Relaxed structures: Hf2Ta5NbC8

The amount of Zr in Hf2Ta5NbC8 was varied, by putting it in place of one Hf atom (site 2 of 2) in cells of 48 and 32 atoms. In each cell the atoms and the lattice relaxed.

Hf2Ta5NbC8 (R3m), relaxed in PBEsol:
{"group": "R3m", "cell": {"a": 3.169, "c": 62.013}, "sites": [["C", "3a", 0, 0, 0.0618], ["C", "3a", 0, 0, 0.1878], ["C", "3a", 0, 0, 0.3132], ["C", "3a", 0, 0, 0.436], ["C", "3a", 0, 0, 0.5618], ["C", "3a", 0, 0, 0.6875], ["C", "3a", 0, 0, 0.813], ["C", "3a", 0, 0, 0.939], ["Hf", "3a", 0, 0, 0.1247], ["Hf", "3a", 0, 0, 0.2504], ["Nb", "3a", 0, 0, 0.5005], ["Ta", "3a", 0, 0, 0.0002], ["Ta", "3a", 0, 0, 0.3748], ["Ta", "3a", 0, 0, 0.6261], ["Ta", "3a", 0, 0, 0.7488], ["Ta", "3a", 0, 0, 0.8745]]}

Zr substituting for Hf (site 2 of 2) in Hf2Ta5NbC8 (R3m), 16.7% Zr, relaxed in r2SCAN:
48
Lattice="0.0003 5.5228 -0.0003 4.7834 2.7617 -0.0007 -1.5922 -0.9193 -20.8092" pbc="T T T"
C 0.002 0.001 -19.553
C 1.597 2.763 -19.554
C 3.192 5.524 -19.554
Ta 1.597 0.922 -18.278
Ta 0.002 3.683 -18.278
Ta 3.191 3.683 -18.278
C 0.002 1.842 -17
C 3.191 1.842 -17.001
C 1.597 4.604 -17.001
Hf 0.002 0.001 -15.637
Hf 1.596 2.763 -15.637
Hf 3.191 5.524 -15.638
C 1.596 0.921 -14.268
C 0.002 3.683 -14.268
C 3.191 3.683 -14.268
Ta 0.002 1.842 -12.98
Ta 3.191 1.842 -12.98
Ta 1.596 4.603 -12.98
C 0.001 0.001 -11.735
C 1.596 2.762 -11.736
C 3.191 5.524 -11.737
Nb 1.595 0.922 -10.444
Nb 0.002 3.683 -10.444
Nb 3.19 3.682 -10.445
C 0.012 1.835 -9.144
C 3.19 1.854 -9.145
C 1.584 4.596 -9.145
Hf 0 0 -7.785
Hf 1.595 2.762 -7.785
Zr 3.19 5.523 -7.787
C 1.584 0.927 -6.394
C 0.011 3.688 -6.394
C 3.189 3.67 -6.395
Ta 0 1.842 -5.121
Ta 1.596 4.603 -5.122
Ta 3.19 7.363 -5.122
C 0 0 -3.847
C 1.595 2.762 -3.848
C 3.189 5.523 -3.848
Ta 1.594 0.92 -2.588
Ta -0.001 3.681 -2.588
Ta 3.189 3.682 -2.588
C 0 1.841 -1.294
C 3.189 1.841 -1.295
C 1.595 4.603 -1.295
Ta 0.001 0.001 -0.002
Ta 1.595 2.762 -0.002
Ta 3.19 5.523 -0.001

Zr substituting for Hf (site 2 of 2) in Hf2Ta5NbC8 (R3m), 16.7% Zr, relaxed in PBEsol:
48
Lattice="0.0003 5.49 -0.0004 4.7549 2.7453 -0.0008 -1.5822 -0.9135 -20.6948" pbc="T T T"
C 0.003 0.002 -19.444
C 1.588 2.746 -19.444
C 3.173 5.492 -19.445
Ta 1.587 0.917 -18.174
Ta 0.003 3.661 -18.174
Ta 3.173 3.661 -18.175
C 0.003 1.831 -16.905
C 3.172 1.832 -16.905
C 1.588 4.577 -16.905
Hf 3.172 5.492 -15.55
Hf 0.002 0.001 -15.549
Hf 1.587 2.746 -15.549
C 1.587 0.916 -14.187
C 0.002 3.661 -14.187
C 3.172 3.662 -14.187
Ta 0.002 1.831 -12.909
Ta 3.172 1.831 -12.91
Ta 1.588 4.577 -12.91
C 0.002 0.001 -11.663
C 1.587 2.746 -11.664
C 3.172 5.491 -11.665
Nb 0 3.66 -10.383
Nb 3.171 3.662 -10.384
Nb 1.587 6.405 -10.384
C 0.011 1.825 -9.098
C 3.171 1.842 -9.099
C 1.577 4.57 -9.099
Hf 0 0 -7.743
Hf 1.586 2.745 -7.743
Zr 3.171 5.491 -7.745
C 1.576 0.921 -6.364
C 0.01 3.666 -6.364
C 3.171 3.65 -6.365
Ta -0.001 1.831 -5.098
Ta 1.587 4.576 -5.099
Ta 3.171 7.319 -5.099
C 0 0 -3.83
C 1.585 2.745 -3.83
C 3.17 5.49 -3.83
Ta -0.001 3.659 -2.573
Ta 3.17 3.661 -2.573
Ta 1.585 6.405 -2.573
C 0 1.83 -1.288
C 3.17 1.83 -1.289
C 1.585 4.575 -1.289
Ta 0.001 0 -0.005
Ta 1.586 2.745 -0.005
Ta 3.171 5.491 -0.005

Zr substituting for Hf (site 2 of 2) in Hf2Ta5NbC8 (R3m), 25% Zr, relaxed in r2SCAN:
32
Lattice="1.5952 2.763 0 -1.5952 2.763 0 1.5952 -0.921 41.6101" pbc="T T T"
C 0 3.684 1.24
Ta 0 1.842 2.509
C 1.595 2.763 3.789
Hf 0 3.684 5.152
C 0 1.842 6.52
Ta 1.595 2.763 7.808
C 0 3.684 9.052
Nb 0 1.842 10.347
C 1.595 2.763 11.635
Zr 0 3.684 13.022
C 0 1.842 14.443
Ta 1.595 2.763 15.705
C 0 3.684 16.979
Ta 0 1.842 18.244
C 1.595 2.763 19.53
Ta 1.595 0.921 20.817
C 0 1.842 22.079
Ta 1.595 2.763 23.348
C 1.595 0.921 24.628
Hf 0 1.842 25.99
C 1.595 2.763 27.358
Ta 1.595 0.921 28.649
C 0 1.842 29.889
Nb 1.595 2.763 31.177
C 1.595 0.921 32.485
Hf 0 1.842 33.827
C 1.595 2.763 35.205
Ta 1.595 0.921 36.485
C 0 1.842 37.751
Ta 1.595 2.763 39.012
C 1.595 0.921 40.302
Ta 0 1.842 41.591

Zr substituting for Hf (site 2 of 2) in Hf2Ta5NbC8 (R3m), 25% Zr, relaxed in PBEsol:
32
Lattice="1.5856 2.7463 0 -1.5856 2.7463 0 1.5856 -0.9154 41.3863" pbc="T T T"
C 0 3.662 1.237
Ta 0 1.831 2.502
C 1.586 2.746 3.773
Hf 0 3.662 5.129
C 0 1.831 6.49
Ta 1.586 2.746 7.767
C 0 3.662 9.013
Nb 0 1.831 10.296
C 1.586 2.746 11.571
Zr 0 3.662 12.951
C 0 1.831 14.357
Ta 1.586 2.746 15.613
C 0 3.662 16.882
Ta 0 1.831 18.145
C 1.586 2.746 19.422
Ta 1.586 0.915 20.7
C 0 1.831 21.96
Ta 1.586 2.746 23.225
C 1.586 0.915 24.496
Hf 0 1.831 25.852
C 1.586 2.746 27.213
Ta 1.586 0.915 28.492
C 0 1.831 29.735
Nb 1.586 2.746 31.012
C 1.586 0.915 32.304
Hf 0 1.831 33.644
C 1.586 2.746 35.011
Ta 1.586 0.915 36.283
C 0 1.831 37.546
Ta 1.586 2.746 38.805
C 1.586 0.915 40.085
Ta 0 1.831 41.365
